Relaxed structures: InAl3O6

One point defect at a time was put into InAl3O6: In-on-Al antisite (site 1 of 3); Al vacancy (site 3 of 3); Al-on-In antisite. The perfect cell has 40 atoms. Its lattice was held, and the atoms relaxed.

A neutral In-on-Al antisite (site 1 of 3) in InAl3O6 (R3), 40-atom cell, relaxed in PBEsol (VASP):
{"group": "R3", "cell": {"a": 9.929, "c": 13.323}, "sites": [["Al", "3a", 0, 0, 0.146], ["Al", "3a", 0, 0, 0.3516], ["Al", "9b", 0.1654, 0.8318, 0.4776], ["Al", "9b", 0.1666, 0.8329, 0.9861], ["Al", "9b", 0.17, 0.8288, 0.6842], ["In", "3a", 0, 0, 0.6485], ["In", "3a", 0, 0, 0.867], ["In", "9b", 0.0063, 0.5006, 0.8654], ["O", "9b", 0.0013, 0.171, 0.7497], ["O", "9b", 0.0095, 0.6718, 0.0757], ["O", "9b", 0.0123, 0.1701, 0.0775], ["O", "9b", 0.0349, 0.3557, 0.5871], ["O", "9b", 0.0375, 0.8396, 0.5788], ["O", "9b", 0.1452, 0.6754, 0.5847], ["O", "9b", 0.1548, 0.1284, 0.2507], ["O", "9b", 0.1628, 0.4903, 0.0782]]}

A neutral Al vacancy (site 3 of 3) in InAl3O6 (R3), 40-atom cell, spin-polarized, relaxed in PBEsol (VASP):
{"group": "R3", "cell": {"a": 9.929, "c": 13.323}, "sites": [["Al", "3a", 0, 0, 0.1554], ["Al", "3a", 0, 0, 0.6526], ["Al", "9b", 0.0002, 0.5004, 0.3512], ["Al", "9b", 0.1675, 0.8299, 0.9874], ["Al", "9b", 0.168, 0.8314, 0.479], ["In", "3a", 0, 0, 0.8691], ["In", "9b", 0.0001, 0.4984, 0.871], ["O", "9b", 0.0092, 0.1667, 0.0762], ["O", "9b", 0.0102, 0.6684, 0.0751], ["O", "9b", 0.0371, 0.8587, 0.5822], ["O", "9b", 0.0391, 0.3602, 0.5854], ["O", "9b", 0.1362, 0.459, 0.08], ["O", "9b", 0.1421, 0.6782, 0.5843], ["O", "9b", 0.1581, 0.0034, 0.7439], ["O", "9b", 0.1641, 0.1329, 0.2416]]}
